Ga2AlNAs2 (P-3m1)

This crystal was derived from In2AlPAs2 (P-3m1; itself made from InAs by substitution) by replacing P by N, then replacing In by Ga.

How was it computed?
VASP relaxed the cell in r2SCAN, with PBE PAW potentials (N, Al, Ga_d, As), a 520 eV cutoff, Gaussian smearing of 0.1 eV. That geometry also served for the hybrid HSE12 (VASP). A copy was also relaxed with the machine-learned potential PET-OMAD-S and WC (GPAW).

Computing times, on virtual CPUs of a shared Intel Xeon server
Method | k-points | One run
r2SCAN (VASP) | 11×11×4 | not given
WC (GPAW) | 11×11×4 | 91 s on 2 CPUs
r2SCAN+D3(BJ) (GPAW) | 11×11×4 | 4.4 min on 2 CPUs
OFR2 (VASP) | 11×11×4 | not given
HSE06 (VASP) | 10×10×4 | not given
HSE12 (VASP) | 10×10×4 | not given
PET-OMAD-S | n/a | under 1 s on 1 CPU
One run is the wall time to compute the 6-atom cell from scratch, at fixed geometry with those k-points, plus any analysis of its bands, orbitals and charges, which differs between methods. HSE06 (VASP) takes its exact exchange from every second k-point along each axis. HSE12 (VASP) takes its exact exchange from every second k-point along each axis.

A machine-learned potential finds that this structure, once disturbed, distorts and gains at least 156 meV per atom. HSE12 tends to make a metal's bands too wide and its moments too large, so a GGA is often nearer to measurement. HSE12 is a refit of the screened hybrid HSE06, with more exact exchange. The density of states is a broadened average over interpolated bands, and can be 20% or more from the value at the Fermi level itself.

What does the calculation predict?
Formation energy (eV/atom): r2SCAN gives 0.103, PET-OMAD-S gives 0.066, WC gives 0.061
Volume per atom (Å³): r2SCAN gives 15.42, PET-OMAD-S gives 15.30, WC gives 15.49
Density of states at E_F (states/eV per atom): r2SCAN gives 0.31, HSE12 gives 0.23, WC gives 0.35

It has no band gap in r2SCAN. It has none in HSE06 or HSE12 either.

What is known of its stability?
At 0 K, PBEsol in the program VASP finds it unstable against strain. In r2SCAN it is unstable against its elements.

Where are the atoms?
The crystal is trigonal (P-3m1). Its primitive cell in JSON:
{"lattice_angstrom": [[3.4342, 0.0, 0.0], [-1.7171, 2.9741, 0.0], [0.0, 0.0, 9.0583]], "species": ["Al", "N", "As", "As", "Ga", "Ga"], "fractional": [[0.0, 0.0, 0.0], [0.0, 0.0, 0.5], [0.3333, 0.6667, 0.8226], [0.6667, 0.3333, 0.1774], [0.6667, 0.3333, 0.6266], [0.3333, 0.6667, 0.3734]]}